Relaxed structures: GaAlN2

In GaAlN2, one Ga atom in 8 was replaced by Si, Sn or Hg. All runs used one cell of 32 atoms, in which the atoms and the lattice relaxed.

Si substituting for Ga in GaAlN2 (Pmc21), 1 in 8, relaxed in PBEsol (VASP):
32
Lattice="0 5.4263 5.1024 0 -5.4349 5.1115 6.2994 0.0043 -5.107" pbc="T T T"
Al 4.74 0.917 -2.549
N 4.723 -0.855 -1.901
Al 1.552 -0.895 0.001
Al 4.717 -0.909 -0.006
Ga 3.165 1.809 -0.001
N 4.857 -4.484 0.619
N 3.135 -1.752 0.587
N 1.442 0.946 0.614
N 4.736 0.849 0.695
Ga 3.149 3.632 2.547
Ga 0 -1.797 2.577
Ga 3.151 -1.799 2.552
Al 1.56 0.912 2.558
Al 4.723 0.89 2.59
N 3.157 -3.661 3.14
N 3.143 1.77 3.135
N 1.576 -0.859 3.206
N 4.734 -0.882 3.214
N 0 1.772 3.163
N 1.565 4.548 3.21
Si 0 -3.638 5.118
Al 1.583 -0.914 5.101
Al 4.747 -0.9 5.108
Ga 0 1.788 5.117
Ga 3.134 1.805 5.106
N 0 -1.929 5.636
N 3.164 -1.756 5.694
N 0 3.64 5.721
N 1.563 0.844 5.802
Ga 0 -1.825 7.663
Al 1.577 0.886 7.697
N 0 1.762 8.425

Sn substituting for Ga in GaAlN2 (Pmc21), 1 in 8, relaxed in PBEsol (VASP):
32
Lattice="0 5.4936 5.1676 0 -5.4813 5.1544 6.3447 -0.0062 -5.161" pbc="T T T"
Al 4.74 0.895 -2.516
N 4.769 -0.901 -1.895
Al 1.617 -0.938 0.011
Al 4.744 -0.888 0.01
Ga 3.172 1.826 -0.001
N 3.191 -1.81 0.613
N 4.742 0.894 0.628
N 4.654 -4.686 0.743
N 1.69 0.802 0.749
Ga 0 -1.798 2.536
Al 4.733 0.897 2.528
Ga 3.164 -1.822 2.587
Al 1.605 0.902 2.645
Ga 3.181 3.666 2.593
N 3.156 -3.687 3.186
N 0 1.806 3.179
N 3.189 1.801 3.193
N 1.575 -0.894 3.266
N 4.733 -0.862 3.267
N 1.612 4.626 3.274
Sn 0 -3.649 5.147
Al 1.6 -0.881 5.171
Al 4.728 -0.932 5.172
Ga 0 1.827 5.177
Ga 3.173 1.833 5.16
N 0 3.716 5.734
N 3.153 -1.804 5.774
N 1.603 0.9 5.789
N 0 -1.633 5.855
Al 1.612 0.903 7.689
Ga 0 -1.773 7.809
N 0 1.789 8.148

Hg substituting for Ga in GaAlN2 (Pmc21), 1 in 8, spin-polarized, relaxed in PBEsol (VASP):
32
Lattice="0 5.4908 5.1589 0 -5.4973 5.1658 6.3137 0.0033 -5.1624" pbc="T T T"
Al 4.723 0.901 -2.514
N 4.743 -0.894 -1.89
Al 1.603 -0.942 0.003
Al 4.725 -0.896 0.012
Ga 3.139 1.831 -0.004
N 3.175 -1.824 0.618
N 4.712 0.892 0.631
N 4.561 -4.742 0.785
N 1.752 0.752 0.781
Ga 0 -1.801 2.54
Al 4.713 0.899 2.538
Ga 3.148 -1.829 2.589
Al 1.591 0.898 2.648
Ga 3.165 3.665 2.586
N 3.142 -3.69 3.204
N 0 1.808 3.194
N 3.172 1.804 3.201
N 1.571 -0.898 3.272
N 4.711 -0.865 3.265
N 1.603 4.629 3.261
Hg 0 -3.664 5.114
Al 1.589 -0.9 5.174
Al 4.711 -0.945 5.165
Ga 0 1.828 5.182
Ga 3.175 1.828 5.158
N 0 3.711 5.727
N 3.139 -1.828 5.78
N 1.602 0.889 5.794
N 0 -1.58 5.873
Al 1.601 0.896 7.7
Ga 0 -1.799 7.791
N 0 1.799 8.068
